Relaxed structures: SnPb2STe2

The Pb and Sn atoms of SnPb2STe2 were arranged in different patterns on the sites that they share. All patterns used one cell of 12 atoms with 6 of these sites, and the atoms and the lattice relaxed.

SnPb2STe2 (Imm2), relaxed in HSE06 (VASP):
{"group": "Imm2", "cell": {"a": 4.42, "b": 6.307, "c": 13.451}, "sites": [["Pb", "2a", 0, 0, 0.3368], ["Pb", "2a", 0, 0, 0.6917], ["S", "2b", 0, 0.5, 0.3314], ["Sn", "2a", 0, 0, 0.9898], ["Te", "2b", 0, 0.5, 0.0006], ["Te", "2b", 0, 0.5, 0.6498]]}

SnPb2STe2 (C2/m), Immm order, relaxed in HSE06 (VASP):
{"group": "C2/m", "cell": {"a": 7.738, "b": 13.36, "c": 4.417, "beta": 124.78}, "sites": [["Pb", "4g", 0, 0.3497, 0], ["S", "2d", 0, 0.5, 0.5], ["Sn", "2a", 0, 0, 0], ["Te", "4h", 0, 0.1687, 0.5]]}

SnPb2STe2 (C2/m), Immm order, relaxed in PBEsol (VASP) (doubtful: it relaxed to a cell whose proportions differ from the given one's by over 8%):
{"group": "C2/m", "cell": {"a": 7.653, "b": 13.204, "c": 4.375, "beta": 124.83}, "sites": [["Pb", "4g", 0, 0.3502, 0], ["S", "2d", 0, 0.5, 0.5], ["Sn", "2a", 0, 0, 0], ["Te", "4h", 0, 0.1695, 0.5]]}

SnPb2STe2 (C2/m), Immm order, relaxed in r2SCAN (VASP):
{"group": "C2/m", "cell": {"a": 7.76, "b": 13.377, "c": 4.434, "beta": 124.83}, "sites": [["Pb", "4g", 0, 0.3498, 0], ["S", "2d", 0, 0.5, 0.5], ["Sn", "2a", 0, 0, 0], ["Te", "4h", 0, 0.1685, 0.5]]}

SnPb2STe2 (C2/c), unstable to distortion according to a learned potential, relaxed in PBEsol (VASP) (doubtful: it relaxed to a cell whose proportions differ from the given one's by over 8%):
{"group": "C2/c", "cell": {"a": 7.634, "b": 13.123, "c": 7.624, "beta": 109.66}, "sites": [["Pb", "4e", 0, 0.1006, 0.75], ["Pb", "4e", 0, 0.2471, 0.25], ["S", "4c", 0.25, 0.25, 0], ["Sn", "4e", 0, 0.3968, 0.75], ["Te", "8f", 0.2415, 0.4263, 0.4974]]}

SnPb2STe2 (C2/c), unstable to distortion according to a learned potential, relaxed in r2SCAN (VASP):
{"group": "C2/c", "cell": {"a": 7.737, "b": 13.338, "c": 7.732, "beta": 109.85}, "sites": [["Pb", "4e", 0, 0.1011, 0.75], ["Pb", "4e", 0, 0.2485, 0.25], ["S", "4c", 0.25, 0.25, 0], ["Sn", "4e", 0, 0.3997, 0.75], ["Te", "8f", 0.243, 0.4251, 0.4984]]}
